Relaxed structures: In4AlP5

Films of In4AlP5 with (100) faces were cut to different thicknesses. Each has the bulk's composition, and bare surfaces. Indices refer to the conventional cell of the ordered crystal (I-4). On the cubic axes of the simpler crystal in which Al and In aren't told apart, (100) is of the type {310}. The in-plane lattice was held at the bulk's, and all atoms relaxed.

The (100) surface of In4AlP5 (I-4), 4.6 Å film, relaxed in PBE (Quantum ESPRESSO):
10
Lattice="9.2673 0 0 0 5.866 0 0 0 16.7769" pbc="T T F"
In 7.758 5.728 6.406
P 5.369 3.93 6.6
P 5.423 1.957 7.601
In 2.202 3.334 7.562
P 0 4.409 8.388
Al 4.634 5.29 8.388
P 3.844 1.957 9.175
In 7.065 3.334 9.215
P 3.898 3.93 10.177
In 1.509 5.728 10.371

The (100) surface of In4AlP5 (I-4), 9.3 Å film, relaxed in PBE (Quantum ESPRESSO):
20
Lattice="9.2673 0 0 0 5.866 0 0 0 21.409" pbc="T T F"
In 6.926 5.588 5.973
P 4.471 3.798 6.92
P 5.749 1.967 7.458
In 2.178 3.247 7.981
P 9.227 4.542 8.029
Al 4.636 5.843 8.554
In 7.41 3.049 9.148
P 2.795 1.216 9.427
In 0.7 5.767 10.2
P 5.646 4.578 10.306
P 8.255 1.645 11.103
In 3.934 2.834 11.209
P 1.838 4.149 11.982
In 6.491 0.116 12.261
Al 9.265 2.91 12.855
In 2.455 0.314 13.428
P 4.674 1.609 13.38
P 8.151 4.9 13.951
P 0.163 0.865 14.489
In 6.975 2.655 15.436

The (100) surface of In4AlP5 (I-4), 13.9 Å film, relaxed in PBE (Quantum ESPRESSO):
30
Lattice="9.2673 0 0 0 5.866 0 0 0 26.041" pbc="T T F"
In 7.011 5.541 5.989
P 4.525 3.791 6.887
P 5.813 1.974 7.462
In 2.187 3.27 7.887
P 9.197 4.488 8.077
Al 4.666 0.007 8.505
P 2.783 1.232 9.318
In 7.402 3 9.274
In 0.75 5.776 10.179
P 5.598 4.591 10.275
In 3.745 2.942 11.097
P 8.367 1.579 11.232
P 1.723 4.283 12.062
In 6.569 0.039 12.227
P 4.634 1.513 13.021
Al 0 2.914 13.021
In 2.698 0.039 13.814
P 7.544 4.283 13.979
P 0.901 1.579 14.809
In 5.522 2.942 14.944
P 3.67 4.591 15.766
In 8.517 5.776 15.862
P 6.485 1.232 16.723
In 1.866 3 16.767
Al 4.602 0.007 17.536
P 0.071 4.488 17.964
In 7.081 3.27 18.154
P 3.454 1.974 18.579
P 4.743 3.791 19.154
In 2.257 5.541 20.052

The (100) surface of In4AlP5 (I-4), 18.5 Å film, relaxed in PBE (Quantum ESPRESSO):
40
Lattice="9.2673 0 0 0 5.866 0 0 0 30.6731" pbc="T T F"
In 7.025 5.543 5.99
P 4.521 3.78 6.862
P 5.812 1.965 7.447
In 2.191 3.27 7.882
P 9.211 4.499 8.095
Al 4.659 5.86 8.484
P 2.785 1.23 9.309
In 7.407 2.999 9.253
P 5.585 4.57 10.25
In 0.769 5.78 10.207
In 3.744 2.915 11.109
P 8.363 1.588 11.219
P 1.761 4.294 12.095
In 6.541 0.05 12.175
P 4.614 1.487 13.044
Al 0.018 2.931 12.994
P 7.535 4.301 13.91
In 2.717 5.86 13.931
P 0.871 1.579 14.782
In 5.564 2.958 14.908
In 8.337 0.025 15.765
P 3.763 4.512 15.891
In 1.917 2.927 16.742
P 6.366 1.368 16.763
P 0.019 4.42 17.629
Al 4.615 5.864 17.679
In 7.36 2.983 18.498
P 2.872 1.361 18.578
P 5.538 4.521 19.454
In 0.89 5.848 19.565
P 8.316 1.637 20.424
In 3.865 2.847 20.466
In 6.494 0.066 21.42
P 1.849 4.163 21.364
Al 9.242 2.927 22.189
P 4.69 1.566 22.578
In 2.443 0.337 22.791
P 8.089 4.898 23.226
P 0.112 0.847 23.811
In 6.876 2.61 24.683
